Relaxed structures: HfZr2N3

In HfZr2N3, one Zr atom in 8 was replaced by Nb, Ta or Pb. All runs used one cell of 24 atoms, in which the atoms and the lattice relaxed.

HfZr2N3 (P-3m1), relaxed in r2SCAN (VASP):
{"group": "P-3m1", "cell": {"a": 3.223, "c": 7.927}, "sites": [["Hf", "1b", 0, 0, 0.5], ["N", "1a", 0, 0, 0], ["N", "2d", "1/3", "2/3", 0.3419], ["Zr", "2d", "1/3", "2/3", 0.8343]]}

Nb substituting for Zr in HfZr2N3 (P-3m1), 1 in 8, relaxed in r2SCAN (VASP):
{"group": "P3m1", "cell": {"a": 6.431, "c": 7.891}, "sites": [["Hf", "1c", "2/3", "1/3", 0.5024], ["Hf", "3d", 0.1652, 0.3303, 0.4969], ["N", "1a", 0, 0, 0.6579], ["N", "1b", "1/3", "2/3", 0.341], ["N", "1c", "2/3", "1/3", 0.0005], ["N", "3d", 0.1687, 0.3374, 0.0005], ["N", "3d", 0.3369, 0.1685, 0.3409], ["N", "3d", 0.5, 0.0001, 0.6588], ["Nb", "1a", 0, 0, 0.1671], ["Zr", "1b", "1/3", "2/3", 0.8303], ["Zr", "3d", 0.33, 0.165, 0.8373], ["Zr", "3d", 0.5, 0.0001, 0.1658]]}

Nb substituting for Zr in HfZr2N3 (P-3m1), 1 in 8, relaxed in PBEsol (VASP):
{"group": "P3m1", "cell": {"a": 6.387, "c": 7.839}, "sites": [["Hf", "1c", "2/3", "1/3", 0.5008], ["Hf", "3d", 0.1657, 0.3314, 0.4978], ["N", "1a", 0, 0, 0.6596], ["N", "1b", "1/3", "2/3", 0.3396], ["N", "1c", "2/3", "1/3", 0.0006], ["N", "3d", 0.167, 0.3339, 0.0014], ["N", "3d", 0.3338, 0.1669, 0.3388], ["N", "3d", 0.5001, 0.0002, 0.66], ["Nb", "1a", 0, 0, 0.1666], ["Zr", "1b", "1/3", "2/3", 0.8323], ["Zr", "3d", 0.3313, 0.1657, 0.8361], ["Zr", "3d", 0.5001, 0.0002, 0.1662]]}

Ta substituting for Zr in HfZr2N3 (P-3m1), 1 in 8, relaxed in r2SCAN (VASP):
{"group": "P3m1", "cell": {"a": 6.425, "c": 7.888}, "sites": [["Hf", "1c", "2/3", "1/3", 0.499], ["Hf", "3d", 0.1662, 0.3324, 0.4989], ["N", "1a", 0, 0, 0.6581], ["N", "1b", "1/3", "2/3", 0.3411], ["N", "1c", "2/3", "1/3", 0.0001], ["N", "3d", 0.1642, 0.3285, 0.0038], ["N", "3d", 0.3286, 0.1643, 0.3386], ["N", "3d", 0.5003, 0.0006, 0.6579], ["Ta", "1a", 0, 0, 0.1651], ["Zr", "1b", "1/3", "2/3", 0.835], ["Zr", "3d", 0.3324, 0.1662, 0.8353], ["Zr", "3d", 0.5004, 0.0009, 0.166]]}

Ta substituting for Zr in HfZr2N3 (P-3m1), 1 in 8, relaxed in PBEsol (VASP):
{"group": "P3m1", "cell": {"a": 6.384, "c": 7.837}, "sites": [["Hf", "1c", "2/3", "1/3", 0.4983], ["Hf", "3d", 0.1663, 0.3327, 0.4991], ["N", "1a", 0, 0, 0.6596], ["N", "1b", "1/3", "2/3", 0.3398], ["N", "1c", "2/3", "1/3", 0.0002], ["N", "3d", 0.1637, 0.3275, 0.0038], ["N", "3d", 0.3279, 0.1639, 0.3368], ["N", "3d", 0.5002, 0.0004, 0.6595], ["Ta", "1a", 0, 0, 0.1658], ["Zr", "1b", "1/3", "2/3", 0.8355], ["Zr", "3d", 0.3328, 0.1664, 0.8347], ["Zr", "3d", 0.5003, 0.0006, 0.1662]]}

Pb substituting for Zr in HfZr2N3 (P-3m1), 1 in 8, relaxed in r2SCAN (VASP):
{"group": "P3m1", "cell": {"a": 6.518, "c": 8.031}, "sites": [["Hf", "1c", "2/3", "1/3", 0.5133], ["Hf", "3d", 0.168, 0.3359, 0.5014], ["N", "1a", 0, 0, 0.658], ["N", "1b", "1/3", "2/3", 0.3409], ["N", "1c", "2/3", "1/3", 0.0032], ["N", "3d", 0.0037, 0.5019, 0.6583], ["N", "3d", 0.1777, 0.3554, 0.9886], ["N", "3d", 0.3516, 0.1758, 0.354], ["Pb", "1a", 0, 0, 0.1635], ["Zr", "1b", "1/3", "2/3", 0.8211], ["Zr", "3d", 0.3417, 0.1708, 0.8328], ["Zr", "3d", 0.5005, 0.0011, 0.1649]]}

Pb substituting for Zr in HfZr2N3 (P-3m1), 1 in 8, relaxed in PBEsol (VASP):
{"group": "P3m1", "cell": {"a": 6.479, "c": 7.964}, "sites": [["Hf", "1c", "2/3", "1/3", 0.513], ["Hf", "3d", 0.168, 0.336, 0.5014], ["N", "1a", 0, 0, 0.6595], ["N", "1b", "1/3", "2/3", 0.3394], ["N", "1c", "2/3", "1/3", 0.0022], ["N", "3d", 0.0019, 0.5009, 0.66], ["N", "3d", 0.1774, 0.3547, 0.989], ["N", "3d", 0.3517, 0.1758, 0.3519], ["Pb", "1a", 0, 0, 0.1646], ["Zr", "1b", "1/3", "2/3", 0.8203], ["Zr", "3d", 0.3392, 0.1696, 0.8325], ["Zr", "3d", 0.5002, 0.0005, 0.1654]]}
